Relaxed structures: GeCr2VSe6

In GeCr2VSe6, one Ge atom in 4 was replaced by Al or Bi. All runs used one cell of 40 atoms, in which the atoms and the lattice relaxed.

GeCr2VSe6 (R3), spin-polarized, relaxed in r2SCAN:
{"group": "R3", "cell": {"a": 6.464, "c": 17.232}, "sites": [["Cr", "3a", 0, 0, 0.0006], ["Cr", "3a", 0, 0, 0.5027], ["Ge", "3a", 0, 0, 0.8064], ["Se", "9b", 0.023, 0.6714, 0.5746], ["Se", "9b", 0.0396, 0.3562, 0.0727], ["V", "3a", 0, 0, 0.3098]]}

Al substituting for Ge in GeCr2VSe6 (R3), 1 in 4, spin-polarized, relaxed in r2SCAN:
{"group": "R3", "cell": {"a": 12.898, "c": 17.206}, "sites": [["Al", "3a", 0, 0, 0.1904], ["Cr", "3a", 0, 0, 0.0009], ["Cr", "3a", 0, 0, 0.4962], ["Cr", "9b", 0.0008, 0.5012, 0.999], ["Cr", "9b", 0.1662, 0.3343, 0.8317], ["Ge", "9b", 0.0015, 0.5026, 0.1926], ["Se", "9b", 0.0009, 0.1552, 0.0952], ["Se", "9b", 0.0099, 0.6747, 0.425], ["Se", "9b", 0.0116, 0.1756, 0.4251], ["Se", "9b", 0.0169, 0.3407, 0.9278], ["Se", "9b", 0.0194, 0.8411, 0.9276], ["Se", "9b", 0.1547, 0.1462, 0.5935], ["Se", "9b", 0.1637, 0.4868, 0.426], ["Se", "9b", 0.1659, 0.6775, 0.9269], ["V", "3a", 0, 0, 0.6932], ["V", "9b", 0.1661, 0.3341, 0.0206]]}

Al substituting for Ge in GeCr2VSe6 (R3), 1 in 4, spin-polarized, relaxed in PBEsol:
{"group": "R3", "cell": {"a": 12.784, "c": 16.722}, "sites": [["Al", "3a", 0, 0, 0.1892], ["Cr", "3a", 0, 0, 0.002], ["Cr", "3a", 0, 0, 0.5009], ["Cr", "9b", 0.0014, 0.5004, 0.0003], ["Cr", "9b", 0.1666, 0.8329, 0.8338], ["Ge", "9b", 0.1656, 0.8319, 0.5255], ["Se", "9b", 0.0007, 0.1579, 0.0949], ["Se", "9b", 0.0078, 0.6719, 0.4245], ["Se", "9b", 0.0089, 0.172, 0.4256], ["Se", "9b", 0.0193, 0.3442, 0.9279], ["Se", "9b", 0.0207, 0.8441, 0.9282], ["Se", "9b", 0.159, 0.1468, 0.5946], ["Se", "9b", 0.163, 0.6741, 0.9275], ["Se", "9b", 0.163, 0.4911, 0.4248], ["V", "3a", 0, 0, 0.6853], ["V", "9b", 0.167, 0.3358, 0.0179]]}

Bi substituting for Ge in GeCr2VSe6 (R3), 1 in 4, spin-polarized, relaxed in r2SCAN:
{"group": "R3", "cell": {"a": 13.015, "c": 17.38}, "sites": [["Bi", "3a", 0, 0, 0.1997], ["Cr", "3a", 0, 0, 0.4975], ["Cr", "3a", 0, 0, 0.9975], ["Cr", "9b", 0.0047, 0.5034, 0.4957], ["Cr", "9b", 0.1673, 0.3365, 0.3342], ["Ge", "9b", 0.1647, 0.3336, 0.5278], ["Se", "9b", 0.012, 0.1769, 0.4256], ["Se", "9b", 0.0138, 0.6777, 0.4262], ["Se", "9b", 0.0196, 0.843, 0.9271], ["Se", "9b", 0.0233, 0.3441, 0.9265], ["Se", "9b", 0.1444, 0.6784, 0.9292], ["Se", "9b", 0.1542, 0.1467, 0.5942], ["Se", "9b", 0.1664, 0.0087, 0.0857], ["Se", "9b", 0.1665, 0.4902, 0.4257], ["V", "3a", 0, 0, 0.6878], ["V", "9b", 0.003, 0.5008, 0.6927]]}

Bi substituting for Ge in GeCr2VSe6 (R3), 1 in 4, spin-polarized, relaxed in PBEsol:
{"group": "R3", "cell": {"a": 12.845, "c": 17.066}, "sites": [["Bi", "3a", 0, 0, 0.2018], ["Cr", "3a", 0, 0, 0.4958], ["Cr", "3a", 0, 0, 0.9982], ["Cr", "9b", 0.0043, 0.5034, 0.4952], ["Cr", "9b", 0.1667, 0.3373, 0.3345], ["Ge", "9b", 0.0003, 0.4986, 0.1974], ["Se", "9b", 0.0095, 0.1746, 0.4239], ["Se", "9b", 0.0122, 0.676, 0.4248], ["Se", "9b", 0.0227, 0.8461, 0.9276], ["Se", "9b", 0.0262, 0.3474, 0.9268], ["Se", "9b", 0.1393, 0.6766, 0.9287], ["Se", "9b", 0.1544, 0.1424, 0.5939], ["Se", "9b", 0.1661, 0.4917, 0.4252], ["Se", "9b", 0.1672, 0.0089, 0.0851], ["V", "3a", 0, 0, 0.6906], ["V", "9b", 0.0013, 0.501, 0.6928]]}
